Relaxed structures: Ta2NbN3

In Ta2NbN3, every N atom was replaced by C or P. Each began in the structure of Ta2NbN3, and the atoms and the lattice relaxed within its symmetry.

Ta2NbC3 (Ima2), held on the lattice of Ta2NbN3, relaxed in LDA (Quantum ESPRESSO):
{"group": "Ima2", "cell": {"a": 5.75, "b": 8.93, "c": 5.158}, "sites": [["C", "4a", 0, 0, 0.0954], ["C", "8c", 0.0003, 0.7023, 0.2023], ["Nb", "4b", 0.25, 0.1667, 0.9997], ["Ta", "4a", 0, 0, 0.5001], ["Ta", "4b", 0.25, 0.6666, 0.5003]]}
